Relaxed structures: LaAlGe2

Films of LaAlGe2 with (001) faces were cut to different thicknesses. Each has the bulk's composition, and bare surfaces. Indices refer to the conventional cell of the ordered crystal (Cmcm). The in-plane lattice was held at the bulk's, and all atoms relaxed.

LaAlGe2 (Cmcm), relaxed in PBEsol:
{"group": "Cmcm", "cell": {"a": 4.481, "b": 16.342, "c": 4.792}, "sites": [["Al", "4c", 0, 0.3194, 0.75], ["Ge", "4c", 0, 0.2546, 0.25], ["Ge", "4c", 0, 0.4707, 0.75], ["La", "4c", 0, 0.1043, 0.75]]}

The (001) surface of LaAlGe2 (Cmcm), 4.7 Å film, relaxed in r2SCAN:
8
Lattice="4.5576 0 0 -2.2788 8.1787 0 0 0 15.3573" pbc="T T F"
Ge 2.279 4.053 6.405
Al 0 5.243 6.538
Ge 0 7.762 6.504
La 0 1.761 6.711
La 2.279 6.418 8.646
Al 2.279 2.936 8.819
Ge 2.279 0.417 8.853
Ge 0 4.126 8.952

The (001) surface of LaAlGe2 (Cmcm), 4.7 Å film, relaxed in PBEsol:
8
Lattice="4.4808 0 0 -2.2404 8.1701 0 0 0 15.3573" pbc="T T F"
Ge 2.24 4.008 6.399
Al 0 5.24 6.526
Ge 0 7.767 6.494
La 0 1.755 6.757
La 2.24 6.415 8.601
Al 2.24 2.93 8.831
Ge 2.24 0.403 8.863
Ge 0 4.162 8.958

The (001) surface of LaAlGe2 (Cmcm), 7.1 Å film, relaxed in r2SCAN:
12
Lattice="4.5576 0 0 -2.2788 8.1787 0 0 0 17.7147" pbc="T T F"
Ge 2.279 4.006 6.402
Al 0 5.206 6.534
Ge 0 7.708 6.574
La 0 1.721 6.78
Ge 2.279 0.497 8.857
Al 2.279 2.983 8.857
Ge 0 4.104 8.857
La 2.279 6.456 8.857
La 0 1.721 10.934
Ge 0 7.708 11.14
Al 0 5.206 11.181
Ge 2.279 4.006 11.312

The (001) surface of LaAlGe2 (Cmcm), 7.1 Å film, relaxed in PBEsol:
12
Lattice="4.4808 0 0 -2.2404 8.1701 0 0 0 17.7147" pbc="T T F"
Ge 2.24 3.982 6.416
Al 0 5.213 6.53
Ge 0 7.713 6.572
La 0 1.718 6.824
Ge 2.24 0.485 8.857
Al 2.24 2.961 8.857
Ge 0 4.121 8.857
La 2.24 6.452 8.857
La 0 1.718 10.89
Ge 0 7.713 11.143
Al 0 5.213 11.185
Ge 2.24 3.982 11.298

The (001) surface of LaAlGe2 (Cmcm), 9.4 Å film, relaxed in r2SCAN:
16
Lattice="4.5576 0 0 -2.2788 8.1787 0 0 0 20.072" pbc="T T F"
Ge 2.279 4.037 6.33
Al 0 5.202 6.585
Ge 0 7.722 6.697
La 0 1.745 6.861
Al 2.279 3.06 8.765
Ge 2.279 0.589 8.947
La 2.279 6.452 8.851
Ge 0 4.113 8.957
Ge 2.279 4.066 11.115
Ge 0 7.589 11.125
La 0 1.727 11.221
Al 0 5.119 11.307
La 2.279 6.434 13.211
Ge 2.279 0.457 13.375
Al 2.279 2.977 13.487
Ge 0 4.142 13.742

The (001) surface of LaAlGe2 (Cmcm), 9.4 Å film, relaxed in PBEsol:
16
Lattice="4.4808 0 0 -2.2404 8.1701 0 0 0 20.072" pbc="T T F"
Ge 2.24 4.022 6.353
Al 0 5.222 6.551
Ge 0 7.735 6.698
La 0 1.751 6.915
Al 2.24 3.041 8.796
Ge 0 4.141 8.913
La 2.24 6.451 8.868
Ge 2.24 0.582 8.952
Ge 0 7.588 11.12
La 0 1.719 11.204
Ge 2.24 4.029 11.159
Al 0 5.129 11.276
La 2.24 6.419 13.157
Ge 2.24 0.435 13.374
Al 2.24 2.949 13.521
Ge 0 4.148 13.719

The (001) surface of LaAlGe2 (Cmcm), 11.8 Å film, relaxed in r2SCAN:
20
Lattice="4.5576 0 0 -2.2788 8.1787 0 0 0 22.4293" pbc="T T F"
Ge 2.279 3.996 6.275
Al 0 5.181 6.52
Ge 0 7.692 6.691
La 0 1.719 6.812
Al 2.279 3.049 8.752
La 2.279 6.443 8.819
Ge 0 4.121 8.899
Ge 2.279 0.575 8.953
La 0 1.716 11.215
Ge 2.279 4.024 11.215
Al 0 5.146 11.215
Ge 0 7.601 11.215
Ge 2.279 0.575 13.477
Ge 0 4.121 13.53
La 2.279 6.443 13.61
Al 2.279 3.049 13.677
La 0 1.719 15.617
Ge 0 7.692 15.738
Al 0 5.181 15.91
Ge 2.279 3.996 16.155

The (001) surface of LaAlGe2 (Cmcm), 11.8 Å film, relaxed in PBEsol:
20
Lattice="4.4808 0 0 -2.2404 8.1701 0 0 0 22.4293" pbc="T T F"
Ge 2.24 3.964 6.299
Al 0 5.191 6.518
Ge 0 7.697 6.698
La 0 1.711 6.879
Al 2.24 3.026 8.777
Ge 0 4.138 8.895
La 2.24 6.444 8.859
Ge 2.24 0.563 8.959
La 0 1.701 11.215
Ge 2.24 3.999 11.215
Al 0 5.171 11.215
Ge 0 7.611 11.215
Ge 2.24 0.563 13.47
Ge 0 4.138 13.535
La 2.24 6.444 13.57
Al 2.24 3.026 13.653
La 0 1.711 15.55
Ge 0 7.697 15.732
Al 0 5.191 15.912
Ge 2.24 3.964 16.131
